Relaxed structures from a DFT study of Be on Si's site in SiC (F-43m)

They can include metastable forms and reference structures, such as a clean host or a free molecule. Learned potentials proposed many of the starting structures, and made any amorphous part.

A periodic cell (BeC36Si35, charge -1, net moment 1 μB), relaxed in HSE06:
72
Lattice="0 -4.3567 8.7134 8.7134 0 4.3567 -4.3567 8.7134 0" pbc="T T T"
C -1.096 3.271 1.086
C 1.173 1.173 1.173
Si 2.182 -0.025 2.182
Si -0.025 2.181 2.179
Si -2.184 4.361 2.174
Si 2.182 4.362 2.181
Si 0.005 6.537 2.181
C 1.087 -1.096 3.27
C -1.095 1.09 3.267
C 3.271 1.087 3.271
C 1.091 3.274 3.269
C -1.091 5.446 3.267
C 3.267 5.45 3.27
C 1.092 7.624 3.268
Si 6.552 2.157 4.339
Si -0.003 0 4.353
Si 4.366 -0.003 4.36
Si 2.178 2.178 4.355
Si -0.003 4.36 4.361
Si 4.358 4.362 4.355
Si -2.185 6.53 4.362
Si 2.2 6.556 4.372
C 3.267 -1.091 5.445
C 1.088 1.09 5.443
C 5.446 1.09 5.445
C -1.09 3.271 5.443
C 3.266 3.267 5.445
C -3.269 5.444 5.447
C 1.091 5.446 5.442
C 5.444 5.446 5.446
C 3.27 7.627 5.454
Si 2.177 0 6.533
Si 6.553 -0.015 6.511
Si -0.006 2.179 6.535
Si 4.361 2.177 6.531
Si 2.179 4.361 6.536
Si 0.004 6.534 6.535
Si 4.34 6.553 6.512
Si -0.017 -2.201 6.551
Si -2.204 4.341 6.554
C 1.088 -1.088 7.618
C 5.443 -1.085 7.623
C -1.087 1.085 7.627
C 3.266 1.091 7.623
C -3.26 3.269 7.628
C 1.088 3.267 7.624
C 5.444 3.268 7.624
C -1.088 5.443 7.618
C 3.27 5.443 7.627
Si 2.181 -2.177 8.689
Si 6.535 -2.176 8.712
Si 0 -0.002 8.712
Si 4.361 0.003 8.711
Si -2.202 2.195 8.699
Si 2.182 2.183 8.719
Si 6.533 2.179 8.717
Si -0.002 4.358 8.715
Si 4.354 4.358 8.718
C 5.443 -3.269 9.8
C 3.27 -1.083 9.804
C 7.627 -1.086 9.798
C 1.09 1.088 9.802
C 5.441 1.09 9.804
C -1.087 3.26 9.801
C 3.268 3.267 9.807
Si 4.361 -2.178 10.891
Si 6.535 0 10.891
Si 4.371 2.199 10.913
Si 2.199 4.373 10.913
C 7.623 -3.256 11.981
C 5.442 -1.087 11.983
Be 4.233 4.235 12.948

A periodic cell (BeC36Si35), relaxed in DD-RSH-CAM:
72
Lattice="0 -4.3567 8.7134 8.7134 0 4.3567 -4.3567 8.7134 0" pbc="T T T"
C -1.096 3.267 1.093
C 1.158 1.152 1.157
Si 2.189 -0.021 2.188
Si -0.023 2.176 2.184
Si -2.183 4.365 2.18
Si 2.178 4.358 2.179
Si 0.001 6.53 2.177
C 1.091 -1.09 3.272
C -1.096 1.089 3.273
C 3.273 1.088 3.274
C 1.093 3.269 3.269
C -1.089 5.446 3.266
C 3.272 5.449 3.267
C 1.089 7.619 3.264
Si 0.004 0.005 4.357
Si 4.362 -0.004 4.36
Si -2.18 2.181 4.362
Si 2.178 2.179 4.359
Si 6.53 2.175 4.381
Si -0.001 4.36 4.357
Si 4.356 4.364 4.361
Si -2.174 6.534 4.357
Si 2.192 6.551 4.36
Be 4.344 8.514 4.354
C 3.27 -1.089 5.447
C 1.089 1.091 5.448
C -1.087 3.272 5.442
C 3.269 3.267 5.445
C -3.263 5.447 5.442
C 1.096 5.449 5.439
C 5.445 5.452 5.445
C 5.442 1.087 5.452
C 3.261 7.64 5.451
Si 0.024 -2.178 6.529
Si 2.18 0.003 6.533
Si 6.544 -0.009 6.528
Si -0.003 2.183 6.536
Si 4.355 2.179 6.538
Si -2.186 4.351 6.541
Si 2.181 4.362 6.532
Si 0.007 6.535 6.533
Si 4.354 6.555 6.522
C 1.091 -1.088 7.622
C 5.442 -1.085 7.628
C -1.09 1.09 7.627
C 3.265 1.089 7.623
C -3.259 3.284 7.614
C 1.091 3.269 7.622
C 5.445 3.268 7.623
C -1.085 5.447 7.618
C 3.27 5.45 7.621
Si 2.183 -2.181 8.691
Si 6.537 -2.176 8.71
Si -0.003 0.002 8.716
Si 4.356 0.002 8.713
Si -2.192 2.198 8.71
Si 2.178 2.177 8.71
Si -0.003 4.354 8.708
Si 4.359 4.361 8.71
C 5.443 -3.266 9.797
C 3.269 -1.088 9.807
C 7.622 -1.086 9.802
C 1.09 1.086 9.801
C 5.441 1.091 9.809
C -1.085 3.265 9.803
C 3.267 3.265 9.795
Si 4.358 -2.182 10.894
Si 6.536 0.004 10.897
Si 4.361 2.196 10.903
Si 2.172 4.333 10.882
C 7.56 -3.209 11.914
C 5.444 -1.091 11.982

A periodic cell (BeC36Si35, charge -2), relaxed in DD-RSH-CAM:
72
Lattice="0 -4.3567 8.7134 8.7134 0 4.3567 -4.3567 8.7134 0" pbc="T T T"
Be -0.001 0.004 0.001
C 1.094 1.093 1.093
C -1.088 3.265 1.09
Si 2.151 0.02 2.15
Si 0.022 2.152 2.15
Si -2.177 4.357 2.17
Si 2.184 4.36 2.183
Si -0.001 6.545 2.179
C 1.091 -1.09 3.265
C -1.086 1.091 3.262
C 3.271 1.084 3.27
C 1.087 3.273 3.269
C -1.09 5.447 3.266
C 3.265 5.45 3.269
C 1.091 7.624 3.267
Si -0.001 -0.001 4.349
Si 6.565 2.154 4.335
Si 4.365 0.002 4.356
Si -2.174 2.174 4.355
Si 2.18 2.18 4.35
Si 0.001 4.356 4.358
Si 4.359 4.366 4.354
Si -2.186 6.535 4.357
Si 2.205 6.564 4.378
C 3.268 -1.091 5.445
C 1.091 1.089 5.445
C 5.452 1.089 5.446
C -1.088 3.27 5.441
C 3.269 3.268 5.447
C -3.267 5.445 5.448
C 1.084 5.444 5.443
C 5.446 5.447 5.448
C 3.264 7.619 5.45
Si 2.176 -0.007 6.539
Si 6.565 -0.021 6.508
Si -0.006 2.178 6.534
Si 4.365 2.174 6.531
Si 2.178 4.363 6.535
Si -0.001 6.531 6.54
Si 4.337 6.563 6.508
Si -0.02 -2.205 6.562
Si -2.207 4.336 6.562
C 1.091 -1.093 7.625
C 5.443 -1.086 7.624
C -1.085 1.085 7.629
C 3.266 1.09 7.624
C -3.263 3.262 7.62
C 1.088 3.266 7.624
C 5.447 3.268 7.624
C -1.095 5.443 7.623
C 3.271 5.441 7.628
Si 2.153 -2.206 8.734
Si 6.535 -2.177 8.714
Si 0 -0.006 8.713
Si 4.361 -0.002 8.715
Si -2.206 2.206 8.695
Si 2.183 2.183 8.721
Si -0.008 4.359 8.715
Si 4.356 4.358 8.72
C 5.442 -3.273 9.798
C 3.269 -1.084 9.8
C 7.629 -1.086 9.798
C 1.088 1.09 9.804
C 5.442 1.088 9.798
C -1.092 3.266 9.802
C 3.268 3.266 9.807
Si 4.358 -2.177 10.891
Si 6.536 0.001 10.891
Si 4.378 2.205 10.921
Si 2.206 4.378 10.921
C 7.621 -3.263 11.978
C 5.443 -1.085 11.985

A periodic cell (BeC36Si35), relaxed in DD-RSH-CAM:
72
Lattice="0 -4.3567 8.7134 8.7134 0 4.3567 -4.3567 8.7134 0" pbc="T T T"
C -1.104 3.268 1.079
C 1.23 1.232 1.228
Si 2.186 -0.056 2.187
Si -0.056 2.188 2.184
Si -2.195 4.356 2.17
Si -0.002 6.525 2.176
C 1.078 -1.103 3.264
C -1.105 1.084 3.262
C 3.263 1.089 3.262
C 1.096 3.271 3.268
C -1.099 5.439 3.261
C 3.266 5.447 3.269
C 1.085 7.618 3.262
Si 6.542 2.15 4.335
Si -0.008 -0.006 4.351
Si 4.358 -0.015 4.355
Si 2.173 2.171 4.356
Si 4.353 4.349 4.351
Si -0.018 4.356 4.355
Si -2.191 6.521 4.358
Si 2.186 6.544 4.361
C 3.259 -1.097 5.438
C 1.08 1.086 5.437
C 5.434 1.085 5.435
C -1.098 3.264 5.44
C 3.26 3.263 5.441
C -3.276 5.437 5.441
C 1.09 5.44 5.435
C 5.436 5.438 5.44
C 3.275 7.631 5.446
Si -0.02 -2.207 6.541
Si 2.172 -0.001 6.523
Si 6.539 -0.019 6.501
Si -0.01 2.175 6.533
Si 4.353 2.173 6.526
Si -2.212 4.337 6.543
Si 2.175 4.354 6.532
Si -0.001 6.53 6.525
Si 4.335 6.54 6.505
C 1.082 -1.09 7.61
C 5.44 -1.091 7.615
C -1.094 1.082 7.622
C 3.26 1.086 7.616
C -3.267 3.272 7.635
C 1.082 3.262 7.62
C 5.436 3.262 7.619
C -1.09 5.436 7.614
C 3.264 5.439 7.621
Si 2.188 -2.17 8.66
Si 6.533 -2.182 8.707
Si -0.006 -0.003 8.705
Si 4.356 -0.001 8.697
Si -2.21 2.181 8.695
Si 2.176 2.176 8.711
Si 6.52 2.176 8.712
Si -0.003 4.35 8.712
Si 4.347 4.354 8.711
C 5.441 -3.276 9.796
C 3.271 -1.084 9.811
C 7.622 -1.091 9.793
C 1.084 1.082 9.797
C 5.433 1.085 9.805
C -1.092 3.251 9.794
C 3.262 3.262 9.802
Si 4.363 -2.187 10.887
Si 2.174 0.003 10.887
Si 6.531 -0.007 10.888
Si 4.359 2.187 10.9
Si 2.19 4.36 10.903
C 7.621 -3.257 11.979
C 5.438 -1.092 11.978
Be 4.164 4.148 12.883

A periodic cell (BeC36Si35, charge -1, net moment 1 μB), relaxed in DD-RSH-CAM:
72
Lattice="0 -4.3567 8.7134 8.7134 0 4.3567 -4.3567 8.7134 0" pbc="T T T"
C -1.096 3.27 1.086
C 1.176 1.175 1.175
Si 2.183 -0.025 2.183
Si -0.025 2.182 2.179
Si -2.184 4.361 2.174
Si 2.182 4.362 2.181
Si 0.005 6.537 2.181
C 1.087 -1.096 3.27
C -1.095 1.09 3.267
C 3.272 1.087 3.272
C 1.091 3.274 3.27
C -1.091 5.446 3.267
C 3.267 5.45 3.27
C 1.092 7.624 3.268
Si 6.552 2.157 4.339
Si -0.003 0 4.353
Si 4.366 -0.003 4.36
Si 2.178 2.178 4.355
Si -0.003 4.36 4.361
Si 4.358 4.362 4.355
Si -2.185 6.53 4.362
Si 2.199 6.556 4.373
C 3.267 -1.091 5.445
C 1.088 1.09 5.443
C 5.446 1.089 5.445
C -1.09 3.271 5.444
C 3.266 3.267 5.445
C -3.27 5.443 5.447
C 1.09 5.445 5.442
C 5.444 5.446 5.446
C 3.271 7.628 5.454
Si 2.177 0 6.533
Si 6.553 -0.015 6.512
Si -0.006 2.179 6.535
Si 4.361 2.177 6.531
Si 2.179 4.361 6.536
Si 0.004 6.534 6.535
Si 4.34 6.553 6.512
Si -0.018 -2.2 6.551
Si -2.204 4.34 6.553
C 1.088 -1.089 7.617
C 5.443 -1.085 7.623
C -1.087 1.085 7.627
C 3.266 1.091 7.623
C -3.26 3.269 7.629
C 1.087 3.267 7.624
C 5.444 3.268 7.624
C -1.089 5.442 7.617
C 3.27 5.443 7.626
Si 2.182 -2.176 8.689
Si 6.535 -2.176 8.712
Si 0 -0.002 8.712
Si 4.361 0.003 8.711
Si -2.202 2.195 8.699
Si 2.182 2.183 8.719
Si 6.533 2.179 8.717
Si -0.002 4.358 8.715
Si 4.354 4.358 8.718
C 5.443 -3.27 9.799
C 3.27 -1.083 9.804
C 7.627 -1.086 9.798
C 1.09 1.088 9.802
C 5.441 1.09 9.804
C -1.087 3.26 9.801
C 3.268 3.267 9.807
Si 4.361 -2.178 10.891
Si 6.535 0 10.891
Si 4.371 2.198 10.913
Si 2.198 4.373 10.912
C 7.624 -3.256 11.981
C 5.442 -1.087 11.983
Be 4.232 4.233 12.946

A periodic cell (BeC36Si35, charge -1, net moment 1 μB), relaxed in HSE06:
72
Lattice="0 -4.3567 8.7134 8.7134 0 4.3567 -4.3567 8.7134 0" pbc="T T T"
C 1.098 1.087 1.088
C -1.085 3.26 1.088
Si 2.156 0.014 2.159
Si 0.019 2.154 2.159
Si -2.172 4.351 2.174
Si 0.008 6.538 2.179
C 1.09 -1.092 3.264
C -1.088 1.085 3.262
C 3.272 1.082 3.267
C 1.094 3.269 3.265
C -1.085 5.443 3.262
C 3.266 5.441 3.267
C 1.092 7.621 3.266
Si -0.002 -0.005 4.35
Si -2.173 2.172 4.347
Si 2.183 2.176 4.349
Si 6.556 2.157 4.34
Si 0.012 4.359 4.348
Si -2.179 6.537 4.349
Si 4.363 -0.001 4.352
Si 4.362 4.357 4.352
Si 2.202 6.558 4.369
Be 8.573 0.139 4.496
C 3.27 -1.092 5.442
C 1.091 1.086 5.441
C 5.45 1.083 5.443
C -1.081 3.264 5.432
C 3.272 3.265 5.442
C -3.267 5.447 5.439
C 1.092 5.442 5.439
C 5.448 5.44 5.448
C 3.27 7.614 5.443
Si 2.177 -0.009 6.532
Si 6.557 -0.019 6.512
Si 0.003 2.177 6.53
Si 4.364 2.172 6.528
Si -2.168 4.375 6.522
Si 2.183 4.36 6.53
Si 0.007 6.532 6.53
Si 4.344 6.557 6.514
Si -0.014 -2.199 6.555
C -3.165 3.166 7.522
C 1.093 -1.095 7.62
C 5.444 -1.094 7.621
C -1.08 1.08 7.62
C 3.268 1.085 7.617
C 1.091 3.264 7.619
C 5.449 3.263 7.62
C -1.086 5.446 7.62
C 3.274 5.438 7.624
Si 2.156 -2.204 8.725
Si 6.537 -2.184 8.711
Si 0.008 -0.014 8.715
Si 4.356 -0.011 8.703
Si -2.168 2.171 8.734
Si 2.181 2.176 8.711
Si 0 4.355 8.711
Si 4.359 4.354 8.712
C 5.443 -3.275 9.796
C 3.271 -1.093 9.794
C 7.628 -1.092 9.796
C 1.093 1.085 9.801
C 5.448 1.082 9.794
C -1.086 3.267 9.805
C 3.264 3.265 9.799
Si 4.357 -2.183 10.889
Si 2.186 -0.006 10.89
Si 6.538 -0.009 10.888
Si 4.336 2.169 10.882
Si 2.196 4.37 10.913
C 7.626 -3.272 11.971
C 5.445 -1.09 11.979

A periodic cell (BeC36Si35, charge -1, net moment 1 μB), relaxed in DD-RSH-CAM:
72
Lattice="0 -4.3567 8.7134 8.7134 0 4.3567 -4.3567 8.7134 0" pbc="T T T"
C 1.097 1.087 1.087
C -1.085 3.26 1.088
Si 2.155 0.014 2.159
Si 0.019 2.155 2.16
Si -2.172 4.351 2.174
Si 0.007 6.538 2.179
C 1.09 -1.092 3.264
C -1.088 1.085 3.262
C 3.272 1.082 3.267
C 1.094 3.27 3.265
C -1.085 5.444 3.262
C 3.266 5.442 3.267
C 1.092 7.621 3.266
Si -0.001 -0.005 4.349
Si -2.173 2.173 4.347
Si 2.184 2.176 4.35
Si 6.555 2.157 4.339
Si 0.013 4.359 4.348
Si -2.179 6.537 4.349
Si 4.363 -0.001 4.352
Si 4.362 4.357 4.352
Si 2.201 6.558 4.369
Be 8.569 0.143 4.5
C 3.27 -1.092 5.442
C 1.091 1.085 5.441
C 5.45 1.083 5.443
C -1.08 3.264 5.431
C 3.272 3.265 5.442
C -3.267 5.447 5.44
C 1.092 5.442 5.439
C 5.447 5.441 5.448
C 3.27 7.615 5.442
Si 2.177 -0.009 6.532
Si 6.557 -0.02 6.513
Si 0.003 2.177 6.53
Si 4.364 2.173 6.528
Si -2.168 4.374 6.521
Si 2.183 4.36 6.53
Si 0.007 6.532 6.531
Si 4.344 6.557 6.514
Si -0.014 -2.199 6.555
C -3.162 3.163 7.518
C 1.093 -1.096 7.62
C 5.444 -1.094 7.622
C -1.079 1.079 7.62
C 3.268 1.085 7.617
C 1.091 3.264 7.619
C 5.449 3.263 7.62
C -1.086 5.446 7.62
C 3.275 5.438 7.624
Si 2.156 -2.204 8.725
Si 6.537 -2.184 8.711
Si 0.008 -0.014 8.715
Si 4.356 -0.011 8.703
Si -2.167 2.17 8.734
Si 2.181 2.176 8.711
Si 0 4.355 8.711
Si 4.359 4.355 8.712
C 5.443 -3.275 9.796
C 3.271 -1.093 9.794
C 7.628 -1.092 9.796
C 1.093 1.085 9.801
C 5.448 1.081 9.793
C -1.086 3.267 9.805
C 3.264 3.265 9.799
Si 4.357 -2.183 10.888
Si 2.186 -0.006 10.89
Si 6.538 -0.009 10.888
Si 4.337 2.168 10.881
Si 2.196 4.371 10.913
C 7.626 -3.272 11.971
C 5.445 -1.09 11.979
